Relaxed structures: MgPdGa

Films of MgPdGa with (100) faces were cut to different thicknesses. Each has the bulk's composition, and bare surfaces. The in-plane lattice was held at the bulk's, and all atoms relaxed.

The (100) surface of MgPdGa (I4mm), 4.9 Å film, relaxed in r2SCAN (VASP):
9
Lattice="8.8983 0 0 0 3.2686 0 0 0 16.2576" pbc="T T F"
Ga 7.434 1.634 6.394
Pd 1.38 1.634 6.625
Mg 4.458 1.634 6.592
Ga 2.676 0 8.129
Pd 6.039 0 8.129
Mg 8.858 0 8.129
Pd 1.38 1.634 9.633
Mg 4.458 1.634 9.665
Ga 7.434 1.634 9.864

The (100) surface of MgPdGa (I4mm), 4.9 Å film, relaxed in PBEsol (GPAW):
9
Lattice="8.9255 0 0 0 3.2566 0 0 0 16.2576" pbc="T T F"
Ga 7.47 1.628 6.384
Pd 1.375 1.628 6.627
Mg 4.473 1.628 6.591
Ga 2.656 0 8.129
Pd 6.083 0 8.129
Mg 8.876 0 8.129
Pd 1.375 1.628 9.631
Mg 4.473 1.628 9.667
Ga 7.47 1.628 9.874

The (100) surface of MgPdGa (I4mm), 6.5 Å film, relaxed in r2SCAN (VASP):
12
Lattice="8.8983 0 0 0 3.2686 0 0 0 17.8864" pbc="T T F"
Mg 4.434 1.634 6.495
Ga 7.564 1.634 6.54
Pd 1.255 1.634 6.7
Pd 6.064 0 7.939
Ga 2.692 0 7.98
Mg 8.886 0 8.37
Mg 4.437 1.634 9.516
Pd 1.615 1.634 9.948
Ga 7.141 1.634 9.906
Pd 5.704 0 11.186
Ga 3.115 0 11.346
Mg 8.884 0 11.391

The (100) surface of MgPdGa (I4mm), 6.5 Å film, relaxed in PBEsol (GPAW):
12
Lattice="8.9255 0 0 0 3.2566 0 0 0 17.8864" pbc="T T F"
Mg 4.442 1.628 6.489
Ga 7.607 1.628 6.536
Pd 1.258 1.628 6.716
Pd 6.096 0 7.937
Ga 2.676 0 8.003
Mg 8.911 0 8.392
Mg 4.448 1.628 9.495
Pd 1.633 1.628 9.949
Ga 7.139 1.628 9.884
Pd 5.72 0 11.171
Ga 3.144 0 11.351
Mg 8.905 0 11.397

The (100) surface of MgPdGa (I4mm), 8.1 Å film, relaxed in r2SCAN (VASP):
15
Lattice="8.8983 0 0 0 3.2686 0 0 0 19.5153" pbc="T T F"
Mg 4.44 1.634 6.502
Ga 7.53 1.634 6.526
Pd 1.278 1.634 6.672
Ga 2.755 0 7.942
Pd 6.007 0 7.95
Mg 8.894 0 8.294
Pd 1.701 1.634 9.758
Mg 4.414 1.634 9.758
Ga 7.09 1.634 9.758
Mg 8.894 0 11.222
Ga 2.755 0 11.573
Pd 6.007 0 11.566
Pd 1.278 1.634 12.843
Mg 4.44 1.634 13.014
Ga 7.53 1.634 12.989

The (100) surface of MgPdGa (I4mm), 8.1 Å film, relaxed in PBEsol (GPAW):
15
Lattice="8.9255 0 0 0 3.2566 0 0 0 19.5153" pbc="T T F"
Mg 4.455 1.628 6.5
Ga 7.565 1.628 6.525
Pd 1.281 1.628 6.693
Ga 2.751 0 7.961
Pd 6.036 0 7.957
Mg 8.918 0 8.308
Pd 1.708 1.628 9.758
Mg 4.429 1.628 9.758
Ga 7.092 1.628 9.758
Mg 8.918 0 11.208
Ga 2.751 0 11.554
Pd 6.036 0 11.559
Pd 1.281 1.628 12.822
Mg 4.455 1.628 13.015
Ga 7.565 1.628 12.99
